Relaxed structures: Zr2SSe3

Sheets with different numbers of (001) layers were taken from layered Zr2SSe3, stacked as in the bulk. Indices refer to the conventional cell of the ordered crystal (Pmn21). On the hexagonal axes of the simpler crystal in which S and Se aren't told apart, (001) is of the type {0001}. Each sheet stands free in vacuum, and its atoms and in-plane lattice relaxed.

Zr2SSe3 (Pmn21), relaxed in rVV10 (our DFT code):
{"group": "Pmn2_1", "cell": {"a": 3.796, "b": 6.562, "c": 12.391}, "sites": [["S", "2a", 0, 0.0836, 0.6111], ["Se", "2a", 0, 0.4164, 0.1266], ["Se", "2a", 0, 0.749, 0.8663], ["Se", "2a", 0, 0.7503, 0.3674], ["Zr", "2a", 0, 0.0803, 0.9992], ["Zr", "2a", 0, 0.4144, 0.4975]]}

Zr2SSe3 (Pmn21), relaxed in r2SCAN+rVV10 (our DFT code):
{"group": "Pmn2_1", "cell": {"a": 3.764, "b": 6.509, "c": 12.419}, "sites": [["S", "2a", 0, 0.0837, 0.6095], ["Se", "2a", 0, 0.4162, 0.1239], ["Se", "2a", 0, 0.7489, 0.8689], ["Se", "2a", 0, 0.7503, 0.37], ["Zr", "2a", 0, 0.0803, 0.9987], ["Zr", "2a", 0, 0.4147, 0.4973]]}

A sheet of Zr2SSe3 (Pmn21), 1 layer, relaxed in HSE06+D3 (VASP):
6
Lattice="3.7527 0 0 0 6.4962 0 0 0 16.2259" pbc="T T F"
Se 0 1.628 6.545
Se 1.876 4.861 6.532
Zr 1.876 0.524 8.135
Zr 0 3.802 8.124
S 0 5.955 9.506
Se 1.876 2.702 9.704

A sheet of Zr2SSe3 (Pmn21), 1 layer, relaxed in rVV10 (our DFT code):
6
Lattice="3.7979 0 0 0 6.566 0 0 0 16.2259" pbc="T T F"
Se 0 1.645 6.517
Se 1.899 4.912 6.503
Zr 1.899 0.53 8.145
Zr 0 3.844 8.124
S 0 6.019 9.523
Se 1.899 2.732 9.734

A sheet of Zr2SSe3 (Pmn21), 1 layer, relaxed in r2SCAN+D3(BJ) (our DFT code):
6
Lattice="3.7677 0 0 0 6.5165 0 0 0 16.2259" pbc="T T F"
Se 0 1.633 6.544
Se 1.884 4.876 6.532
Zr 1.884 0.526 8.137
Zr 0 3.814 8.124
S 0 5.974 9.506
Se 1.884 2.711 9.703

A sheet of Zr2SSe3 (Pmn21), 1 layer, relaxed in r2SCAN+rVV10 (our DFT code):
6
Lattice="3.7663 0 0 0 6.5142 0 0 0 16.2259" pbc="T T F"
Se 0 1.632 6.544
Se 1.883 4.874 6.531
Zr 1.883 0.526 8.137
Zr 0 3.813 8.123
S 0 5.972 9.507
Se 1.883 2.71 9.702

A sheet of Zr2SSe3 (Pmn21), 2 layers, relaxed in HSE06+D3 (VASP):
12
Lattice="3.7497 0 0 0 6.4912 0 0 0 22.4219" pbc="T T F"
Se 1.875 4.856 6.435
Se 0 1.622 6.45
Zr 1.875 0.519 8.042
Zr 0 3.797 8.028
S 0 5.946 9.414
Se 1.875 2.698 9.603
Se 0 1.637 12.826
Se 1.875 4.867 12.835
Zr 1.875 2.695 14.418
Zr 0 5.971 14.423
S 1.875 0.543 15.797
Se 0 3.795 15.996

A sheet of Zr2SSe3 (Pmn21), 2 layers, relaxed in rVV10 (our DFT code):
12
Lattice="3.7965 0 0 0 6.5635 0 0 0 22.4219" pbc="T T F"
Se 0 1.636 6.51
Se 1.898 4.911 6.489
Zr 1.898 0.524 8.141
Zr 0 3.84 8.109
S 0 6.01 9.526
Se 1.898 2.731 9.717
Se 0 1.657 12.71
Se 1.898 4.923 12.716
Zr 1.898 2.725 14.336
Zr 0 6.037 14.345
S 1.898 0.548 15.727
Se 0 3.839 15.941

A sheet of Zr2SSe3 (Pmn21), 2 layers, relaxed in r2SCAN+D3(BJ) (our DFT code):
12
Lattice="3.764 0 0 0 6.5102 0 0 0 22.4219" pbc="T T F"
Se 0 1.624 6.538
Se 1.882 4.872 6.519
Zr 1.882 0.52 8.133
Zr 0 3.808 8.111
S 0 5.962 9.507
Se 1.882 2.708 9.686
Se 0 1.642 12.738
Se 1.882 4.883 12.746
Zr 1.882 2.703 14.331
Zr 0 5.988 14.338
S 1.882 0.545 15.711
Se 0 3.807 15.909

A sheet of Zr2SSe3 (Pmn21), 2 layers, relaxed in r2SCAN+rVV10 (our DFT code):
12
Lattice="3.7647 0 0 0 6.5114 0 0 0 22.4219" pbc="T T F"
Se 0 1.625 6.53
Se 1.882 4.872 6.511
Zr 1.882 0.52 8.125
Zr 0 3.809 8.102
S 0 5.963 9.501
Se 1.882 2.708 9.679
Se 0 1.642 12.745
Se 1.882 4.884 12.753
Zr 1.882 2.704 14.339
Zr 0 5.989 14.347
S 1.882 0.545 15.72
Se 0 3.807 15.916

A sheet of Zr2SSe3 (Pmn21), 4 layers, relaxed in HSE06+D3 (VASP):
24
Lattice="3.7486 0 0 0 6.4893 0 0 0 34.8138" pbc="T T F"
Se 1.874 4.855 6.436
Se 0 1.62 6.452
Zr 1.874 0.518 8.043
Zr 0 3.795 8.028
S 0 5.943 9.415
Se 1.874 2.698 9.601
Se 0 1.632 12.709
Se 1.874 4.866 12.723
Zr 1.874 2.691 14.297
Zr 0 5.969 14.309
S 1.874 0.543 15.681
Se 0 3.79 15.867
Se 0 1.62 18.963
Se 1.874 4.855 18.95
Zr 1.874 0.519 20.548
Zr 0 3.795 20.537
S 0 5.944 21.92
Se 1.874 2.697 22.108
Se 0 1.64 25.22
Se 1.874 4.869 25.229
Zr 1.874 2.698 26.811
Zr 0 5.973 26.815
S 1.874 0.546 28.188
Se 0 3.798 28.388

A sheet of Zr2SSe3 (Pmn21), 4 layers, relaxed in rVV10 (our DFT code):
24
Lattice="3.7961 0 0 0 6.5627 0 0 0 34.8138" pbc="T T F"
Se 0 1.636 6.508
Se 1.898 4.911 6.486
Zr 1.898 0.524 8.139
Zr 0 3.839 8.106
S 0 6.009 9.524
Se 1.898 2.731 9.715
Se 0 1.647 12.695
Se 1.898 4.923 12.709
Zr 1.898 2.719 14.318
Zr 0 6.035 14.34
S 1.898 0.548 15.729
Se 0 3.83 15.921
Se 0 1.636 18.908
Se 1.898 4.912 18.894
Zr 1.898 0.524 20.539
Zr 0 3.84 20.518
S 0 6.012 21.927
Se 1.898 2.729 22.12
Se 0 1.66 25.104
Se 1.898 4.925 25.11
Zr 1.898 2.728 26.73
Zr 0 6.04 26.739
S 1.898 0.551 28.122
Se 0 3.842 28.336

A sheet of Zr2SSe3 (Pmn21), 4 layers, relaxed in r2SCAN+D3(BJ) (our DFT code):
24
Lattice="3.762 0 0 0 6.5068 0 0 0 34.8138" pbc="T T F"
Se 0 1.623 6.534
Se 1.881 4.869 6.515
Zr 1.881 0.519 8.13
Zr 0 3.805 8.107
S 0 5.958 9.505
Se 1.881 2.706 9.683
Se 0 1.634 12.725
Se 1.881 4.881 12.738
Zr 1.881 2.698 14.316
Zr 0 5.984 14.332
S 1.881 0.544 15.709
Se 0 3.798 15.888
Se 0 1.623 18.938
Se 1.881 4.87 18.924
Zr 1.881 0.52 20.532
Zr 0 3.806 20.515
S 0 5.96 21.908
Se 1.881 2.706 22.088
Se 0 1.644 25.134
Se 1.881 4.884 25.141
Zr 1.881 2.705 26.727
Zr 0 5.988 26.734
S 1.881 0.548 28.108
Se 0 3.808 28.306

A sheet of Zr2SSe3 (Pmn21), 4 layers, relaxed in r2SCAN+rVV10 (our DFT code):
24
Lattice="3.764 0 0 0 6.5101 0 0 0 34.8138" pbc="T T F"
Se 0 1.624 6.504
Se 1.882 4.871 6.485
Zr 1.882 0.52 8.099
Zr 0 3.807 8.077
S 0 5.961 9.476
Se 1.882 2.708 9.654
Se 0 1.635 12.712
Se 1.882 4.884 12.726
Zr 1.882 2.699 14.305
Zr 0 5.987 14.322
S 1.882 0.545 15.7
Se 0 3.8 15.88
Se 0 1.624 18.947
Se 1.882 4.872 18.933
Zr 1.882 0.52 20.543
Zr 0 3.808 20.526
S 0 5.963 21.921
Se 1.882 2.707 22.101
Se 0 1.645 25.162
Se 1.882 4.886 25.169
Zr 1.882 2.706 26.756
Zr 0 5.991 26.764
S 1.882 0.548 28.138
Se 0 3.809 28.334
